Computed properties of V2FePd (P4/mmm)

The starting structure is that of TiFe (Pm-3m), with half of the Fe replaced by Pd and Ti replaced by V in one ordered arrangement.

We optimised the atoms and lattice with plane-wave PBE in VASP, keeping the symmetry. For comparison we relaxed it with the machine-learned potential PET-OMat-S.

Computing times, on virtual CPUs of a shared server
Method | k-points | One run
PBE (VASP) | 13×13×5 | 62 s on 1 CPU
PET-OMat-S | n/a | under 1 s on 1 CPU
One run is the wall time to compute the 4-atom cell from scratch, at fixed geometry with those k-points, plus any analysis of its bands, orbitals and charges, which differs between methods.

The density of states is a broadened average over interpolated bands, and can be 20% or more from the value at the Fermi level itself. The properties listed below are for a state with no moment on Fe. The Fermi velocity is from interpolated bands, which at times puts it 10 to 20% too low.

Tetragonal, P4/mmm (No. 123), with a = 2.702 Å, c = 7.116 Å
V 2g (0, 0, 0.280)
Fe 1d (1/2, 1/2, 1/2)
Pd 1c (1/2, 1/2, 0)

Property | PBE | PET-OMat-S
Formation energy (eV/atom) | −0.166 | −0.161
Volume per atom (Å³) | 12.99 | 13.00
Bulk modulus (GPa) | n/a | 196
Density of states at E_F (states/eV per atom) | 1.07 | n/a
Highest phonon at Γ (cm⁻¹) | 297 | 297
Mean Fermi velocity (10⁵ m/s) | 2.5 | n/a

It has no band gap in PBE, and the states at the Fermi level are mainly V d and Fe d.

At 0 K, PBE finds no imaginary vibration at the zone centre, though PET-OMat-S finds it unstable, with imaginary vibration in a supercell of 64 atoms (down to 109i cm⁻¹).